Monoclinic InCu2Sb from first principles

InCu2Sb was built from InAu2Sb (Pm) by rearranging the In and Sb atoms into a pattern of space group P21/m, then replacing Au by Cu.

Method
We optimised the atoms and lattice with plane-wave r2SCAN in VASP, keeping the symmetry. For comparison we relaxed it with PBEsol (Quantum ESPRESSO) and the machine-learned potential PET-OMat-S.

Computing times, on virtual CPUs of a shared Intel Xeon server
Method | k-points | One run
r2SCAN (VASP) | 8×12×6 | not given
r2SCAN (GPAW) | 8×12×6 | 7.8 min on 8 CPUs
PBEsol (Quantum ESPRESSO) | 8×12×6 | not given
HSE06 (VASP) | 6×10×6 | not given
PET-OMat-S | n/a | under 1 s on 1 CPU
One run is the wall time to compute the 8-atom cell from scratch, at fixed geometry with those k-points, plus any analysis of its bands, orbitals and charges, which differs between methods. HSE06 (VASP) takes its exact exchange from every second k-point along each axis.

The cell's proportions changed by 34% as it relaxed. The density of states is a broadened average over interpolated bands, and can be 20% or more from the value at the Fermi level itself.

Structure
data_InCu2Sb
_symmetry_space_group_name_H-M 'P21/m'
_symmetry_Int_Tables_number 11
_cell_length_a 5.073
_cell_length_b 4.113
_cell_length_c 7.359
_cell_angle_alpha 90
_cell_angle_beta 106.87
_cell_angle_gamma 90
loop_
_atom_site_label
_atom_site_fract_x
_atom_site_fract_y
_atom_site_fract_z
In1 0.9675 0.25 0.1726
Sb1 0.4464 0.25 0.6908
Cu1 0.3992 0.25 0.0469
Cu2 0.1255 0.75 0.4716

Properties
Method | Formation energy (eV/atom) | Volume per atom (Å³) | Bulk modulus (GPa) | Density of states at E_F (states/eV per atom)
r2SCAN | 0.051 | 18.37 | n/a | 0.30
PBEsol | 0.032 | 17.71 | n/a | 0.34
PET-OMat-S | 0.050 | 18.82 | 62 | n/a

It has no band gap in r2SCAN. It has none in HSE06 either.

Stability
At 0 K, PET-OMat-S finds no imaginary vibration in a supercell of 32 atoms. In r2SCAN it is unstable against its elements.